Monoclinic La4Fe4Si5Ge3 from first principles

This crystal was modelled from LaFeSi2 (P21/m) by replacing 37.5% of the Si by Ge in an ordered pattern.

We optimised the atoms and lattice with plane-wave r2SCAN, keeping the symmetry. We then ran the hybrid HSE06 on the result. For comparison we relaxed it with PBEsol.

Computing times, on virtual CPUs of a shared Intel Xeon server
Method | k-points | One run
r2SCAN | 5×5×4 | 3.3 min on 2 CPUs
PBEsol | 5×5×4 | 3.6 min on 1 CPU
r2SCAN+rVV10 | 5×5×4 | 2.4 min on 2 CPUs
HISS | 5×5×4 | 5.2 min on 8 CPUs
HSE06 | 5×5×4 | 3.2 min on 8 CPUs
One run is the wall time to compute the 16-atom cell from scratch, at fixed geometry with those k-points, plus any analysis of its bands, orbitals and charges, which differs between methods.

The properties listed below are for a state with no moment on Fe. HSE06 tends to make a metal's bands too wide and its moments too large, so a GGA is often nearer to measurement. The density of states is a broadened average over interpolated bands, and can be 20% or more from the value at the Fermi level itself. The k-mesh alone can make changes of about 3% in the density of states, so its trend here is hardly resolved.

Method | Formation energy (eV/atom) | Volume per atom (Å³) | Density of states within 0.4 eV of E_F (states/eV per atom)
r2SCAN | −0.524 | 18.32 | 0.52
HSE06 | n/a | n/a | 0.36
PBEsol | −0.704 | 17.85 | 0.58

It has no band gap in r2SCAN. It has none in HISS or HSE06 either.

At 0 K, the machine-learned potential SevenNet-0 finds no imaginary vibration in a supercell of 64 atoms. Its r2SCAN energy of mixing from LaFeSi2 and LaFeGe2 in the P21/m structure is −14 meV/atom.

data_La4Fe4Si5Ge3
_symmetry_space_group_name_H-M 'Cm'
_symmetry_Int_Tables_number 8
_cell_length_a 8.816
_cell_length_b 8.312
_cell_length_c 8.342
_cell_angle_alpha 90
_cell_angle_beta 106.48
_cell_angle_gamma 90
loop_
_atom_site_label
_atom_site_fract_x
_atom_site_fract_y
_atom_site_fract_z
Ge1 0.8524 0 0.9031
Ge2 0.3526 0 0.9016
Si1 0.3999 0.2505 0.1055
Ge3 0.4666 0 0.4999
Si2 0.9635 0 0.5003
Si3 0.2836 0.252 0.4985
Fe1 0.7409 0 0.6048
Fe2 0.2327 0 0.6009
Fe3 0.0121 0.245 0.392
La1 0.6729 0 0.2084
La2 0.1718 0 0.2086
La3 0.0776 0.2486 0.7902